Relaxed structures: Co3Pt2Al

The outermost plane of Al on both faces of a (110) film of Co3Pt2Al was replaced by Ti, Mn or Cu. The film has 24 atoms in its cell. They relaxed, at the in-plane lattice that an earlier step gave it.

A (110) film of Co3Pt2Al, about 8 Å thick ({110} on the underlying tetragonal axes), spin-polarized, relaxed in PBEsol:
24
Lattice="10.2345 0 0 0 3.8024 0 0 0 18.703" pbc="T T F"
Al 5.117 0 6.244
Pt 1.853 0 6.537
Pt 8.381 0 6.537
Co 3.622 1.901 6.584
Co 6.613 1.901 6.584
Co 0 1.901 6.665
Co 0 0 8.302
Co 3.63 0 8.324
Co 6.605 0 8.324
Pt 1.837 1.901 8.414
Al 5.117 1.901 8.409
Pt 8.397 1.901 8.414
Pt 1.837 0 10.289
Al 5.117 0 10.294
Pt 8.397 0 10.289
Co 0 1.901 10.401
Co 3.63 1.901 10.379
Co 6.605 1.901 10.379
Co 0 0 12.038
Co 3.622 0 12.119
Co 6.613 0 12.119
Pt 1.853 1.901 12.166
Pt 8.381 1.901 12.166
Al 5.117 1.901 12.459

A (110) film of Co3Pt2Al, about 8 Å thick ({110} on the underlying tetragonal axes), with Ti for the outermost Al, spin-polarized, relaxed in PBEsol:
24
Lattice="10.2345 0 0 0 3.8024 0 0 0 19.2176" pbc="T T F"
Ti 5.117 0 6.466
Pt 1.884 0 6.775
Pt 8.35 0 6.775
Co 0 1.901 6.933
Co 3.633 1.901 6.875
Co 6.602 1.901 6.875
Co 3.662 0 8.55
Co 6.572 0 8.55
Co 0 0 8.552
Pt 1.826 1.901 8.671
Al 5.117 1.901 8.681
Pt 8.408 1.901 8.671
Pt 1.826 0 10.547
Al 5.117 0 10.537
Pt 8.408 0 10.547
Co 0 1.901 10.665
Co 3.662 1.901 10.668
Co 6.572 1.901 10.668
Co 0 0 12.285
Co 3.633 0 12.343
Co 6.602 0 12.343
Pt 1.884 1.901 12.442
Pt 8.35 1.901 12.442
Ti 5.117 1.901 12.751

A (110) film of Co3Pt2Al, about 8 Å thick ({110} on the underlying tetragonal axes), with Mn for the outermost Al, spin-polarized, relaxed in PBEsol:
24
Lattice="10.2345 0 0 0 3.8024 0 0 0 19.2176" pbc="T T F"
Mn 5.117 0 6.61
Pt 1.864 0 6.79
Pt 8.371 0 6.79
Co 3.579 1.901 6.822
Co 6.656 1.901 6.822
Co 0 1.901 6.926
Co 0 0 8.562
Co 3.634 0 8.592
Co 6.601 0 8.592
Al 5.117 1.901 8.626
Pt 1.83 1.901 8.673
Pt 8.405 1.901 8.673
Pt 1.83 0 10.545
Pt 8.405 0 10.545
Al 5.117 0 10.591
Co 3.634 1.901 10.625
Co 6.601 1.901 10.625
Co 0 1.901 10.655
Co 0 0 12.292
Co 3.579 0 12.396
Co 6.656 0 12.396
Pt 1.864 1.901 12.427
Pt 8.371 1.901 12.427
Mn 5.117 1.901 12.608

A (110) film of Co3Pt2Al, about 8 Å thick ({110} on the underlying tetragonal axes), with Cu for the outermost Al, spin-polarized, relaxed in PBEsol:
24
Lattice="10.2345 0 0 0 3.8024 0 0 0 19.2176" pbc="T T F"
Cu 5.117 0 6.687
Pt 1.835 0 6.802
Pt 8.399 0 6.802
Co 3.557 1.901 6.82
Co 6.678 1.901 6.82
Co 0 1.901 6.894
Co 0 0 8.568
Co 3.6 0 8.616
Co 6.634 0 8.616
Al 5.117 1.901 8.628
Pt 1.816 1.901 8.672
Pt 8.419 1.901 8.672
Pt 1.816 0 10.546
Pt 8.419 0 10.546
Al 5.117 0 10.59
Co 0 1.901 10.649
Co 3.6 1.901 10.602
Co 6.634 1.901 10.602
Co 0 0 12.323
Co 3.557 0 12.397
Co 6.678 0 12.397
Pt 1.835 1.901 12.415
Pt 8.399 1.901 12.415
Cu 5.117 1.901 12.53
